Relaxed structures: Si2CO6

In Si2CO6, one C atom in 6 was replaced by B or N. All runs used one cell of 54 atoms, in which the atoms and the lattice relaxed.

B substituting for C in Si2CO6 (C2), 1 in 6, spin-polarized, relaxed in PBEsol:
54
Lattice="7.6154 0 0.0769 3.8077 7.2776 0.0384 0.099 0 10.1812" pbc="T T T"
C 3.808 4.728 0.038
C 7.615 2.346 0.077
B 7.615 7.137 0.077
O 2.723 3.916 0.327
O 6.541 1.534 0.397
O 6.495 6.286 0.42
O 4.083 5.524 1.143
O 4.161 0.721 1.158
O 7.93 3.145 1.165
Si 5.577 1.298 1.705
Si 9.378 3.695 1.715
Si 5.529 6.101 1.697
O 1.415 0.197 2.46
O 5.267 2.654 2.516
O 9.076 5.052 2.532
O 6.225 0.214 2.721
O 2.408 2.617 2.659
O 6.205 5.08 2.757
Si 2.09 1.261 3.472
Si 5.913 3.71 3.545
Si 9.719 6.124 3.555
O 3.531 0.7 4.044
O 3.551 5.567 4.039
O 7.356 3.133 4.082
O 1.132 1.521 4.782
O 4.941 3.951 4.841
O 8.741 6.364 4.848
C 3.857 4.767 5.129
C 7.665 2.33 5.167
C 7.665 7.178 5.167
O 2.774 3.951 5.417
O 6.582 1.521 5.476
O 6.589 6.364 5.487
O 4.183 0.7 6.214
O 4.163 5.567 6.219
O 7.973 3.133 6.253
Si 5.625 1.261 6.786
Si 9.417 3.71 6.79
Si 5.61 6.124 6.78
O 1.489 0.214 7.537
O 5.307 2.617 7.599
O 9.125 5.08 7.578
O 2.448 2.654 7.742
O 6.299 0.197 7.799
O 6.254 5.052 7.802
Si 2.137 1.298 8.553
Si 5.952 3.695 8.62
Si 9.801 6.101 8.638
O 3.553 0.721 9.101
O 3.631 5.524 9.115
O 7.4 3.145 9.17
O 1.173 1.534 9.861
O 4.991 3.916 9.931
O 8.834 6.286 9.915

N substituting for C in Si2CO6 (C2), 1 in 6, spin-polarized, relaxed in PBEsol:
54
Lattice="7.6697 0 0.0526 3.8348 7.2806 0.0263 0.0675 0 10.1079" pbc="T T T"
N 3.835 0.075 0.026
C 3.835 4.664 0.026
C 7.67 2.354 0.053
O 6.174 6.453 0.223
O 6.588 1.534 0.35
O 2.729 3.855 0.277
O 4.077 0.851 1.088
O 7.975 3.139 1.14
O 4.039 5.44 1.158
Si 5.635 1.279 1.642
Si 5.472 6.117 1.647
Si 9.446 3.669 1.659
O 1.36 0.174 2.495
O 5.301 2.611 2.476
O 9.116 5.006 2.489
O 6.204 0.164 2.64
O 2.416 2.584 2.621
O 6.23 5.071 2.636
Si 2.07 1.253 3.465
Si 5.939 3.721 3.467
Si 9.752 6.09 3.493
O 3.525 0.687 4
O 7.394 3.175 4.019
O 3.537 5.566 4.001
O 1.122 1.561 4.765
O 4.947 3.952 4.755
O 8.778 6.354 4.781
C 7.703 2.373 5.107
C 3.869 4.764 5.08
C 7.703 7.168 5.107
O 6.615 1.561 5.395
O 2.79 3.952 5.406
O 6.629 6.354 5.432
O 4.212 0.687 6.16
O 8.012 3.175 6.194
O 4.2 5.566 6.16
Si 5.667 1.253 6.696
Si 9.468 3.721 6.746
Si 5.655 6.09 6.721
O 1.534 0.164 7.52
O 5.321 2.584 7.539
O 9.177 5.071 7.577
O 6.377 0.174 7.665
O 2.436 2.611 7.685
O 6.291 5.006 7.724
Si 2.102 1.279 8.519
Si 5.961 3.669 8.554
Si 9.935 6.117 8.567
O 3.698 5.44 9.003
O 3.66 0.851 9.073
O 7.432 3.139 9.073
O 1.15 1.534 9.811
O 5.008 3.855 9.884
O 9.233 6.453 9.99
